NaAgVF6 (P1)

The starting structure is that of Na2TiF6 (P321), with Ti replaced by V, and the Na on one of its sites replaced by Ag.

Method
VASP relaxed the atoms and the lattice in PBE+U, with PBE PAW potentials (F, Na_pv, V_pv, Ag), a 520 eV cutoff, Gaussian smearing of 0.05 eV, U = 3.25 eV on V d and 3×3×4 k-points along the computed cell's own vectors. The spins are collinear and spin–orbit coupling is left out, so no moment has an orbital part. An atom's moment is the part within a sphere round it, so the atoms' moments needn't add up to the cell's. In a test, such moments on V to Ni lay typically 0.2 to 0.4 μB from measured ordered moments. In a test, a search of spin orders like the one below ended with antiparallel spins for three in four known antiferromagnets, and with parallel ones for seven in eight ferromagnets.

Computing times, on virtual CPUs of a shared server
Method | k-points | Work | Runs | Total CPU time
PBE+U (VASP) | 3×3×4 | 1 cell of 27 atoms, relaxed | 26 | 80 h
A total includes any relaxation, mostly from another method's geometry, and further runs for band edges, spin states, other properties or references, whose cells and meshes can differ.

The relaxed crystal lies within 0.1 Å of the higher symmetry C2. In a test of crystals so near a higher symmetry, about one in twenty had stopped over 1 meV per atom short of its minimum. The PBE+U formation energy is against the pure elements, each relaxed by the same method but with no U on V. It includes the fitted corrections of Wang et al. (2021) that the Materials Project uses: −0.462 eV for each F and −1.700 eV for each V. In a test on known compounds, such values lay typically 0.05 eV per atom from measured enthalpies, and over 0.18 in one case of ten. It doesn't show whether the crystal is stable against other compounds.

Results
Net spin moment of the 27-atom cell: PBE+U gives 3.00 μB
Formation energy: PBE+U gives −2.709 eV/atom
Volume: PBE+U gives 15.41 Å³ per atom

In PBE+U the state given has parallel spins, and a gap at the computed k-points. Its spins started with sizes of 3 μB on V. The crystal was first relaxed from a start with parallel spins, and two other patterns of signs were then tried at that geometry. The first state was taken further. The nearest other had antiparallel spins that don't cancel, with a net moment of 1.74 μB for this cell, and lay 17 meV per atom of V above it. An order that wasn't tried may lie lower. While the symmetry was kept, the lowest of these states had partly filled d levels and no gap. So it was relaxed again with no symmetry, which lets the d orbitals fill otherwise. That lowered it by 54 meV per atom, and gave the structure and values here. The orders weren't compared again. Any distortions of under 0.02 Å were then averaged out. The crystal started in the space group P321 and ended in P1. That change may belong to this one state at 0 K, and need not be seen in a sample.

Structure
The crystal is triclinic (P1). Its 27-atom cell in POSCAR format:
NaAgVF6
1.0
9.4492 0.0094 -0.0204
-4.7164 8.2097 0.019
-0.0112 0.0056 5.3609
F Na V Ag
18 3 3 3
Direct
0.4764 0.2476 0.2972
0.191 0.1037 0.7968
0.4508 0.595 0.3028
0.2504 0.4746 0.6937
0.1444 0.5452 0.2962
0.8093 0.9146 0.1993
0.0867 0.9012 0.2006
0.9152 0.812 0.8009
0.0969 0.1901 0.197
0.2276 0.7495 0.6961
0.9038 0.091 0.7955
0.6025 0.4512 0.7025
0.4003 0.8536 0.3049
0.7724 0.5245 0.2983
0.5473 0.1433 0.7007
0.8534 0.401 0.6989
0.7452 0.2267 0.2965
0.5251 0.7685 0.7011
0.2875 0.0008 0.5036
0.9984 0.2893 0.4947
0.7156 0.7147 0.4967
0.6649 0.3324 0.4983
0.3332 0.6653 0.4995
0.0006 0.0015 0.9983
0.615 0.9947 0.9959
0.3805 0.3804 0.9988
0.9978 0.6144 0.0004

Spin moments in μB, in the same order of atoms:
PBE+U: 0.00 0.00 −0.01 −0.01 0.01 0.01 −0.01 0.00 0.00 −0.01 −0.01 −0.02 −0.01 0.01 0.00 0.00 −0.01 0.01 0.00 0.00 0.00 1.00 1.01 0.99 −0.01 −0.01 −0.01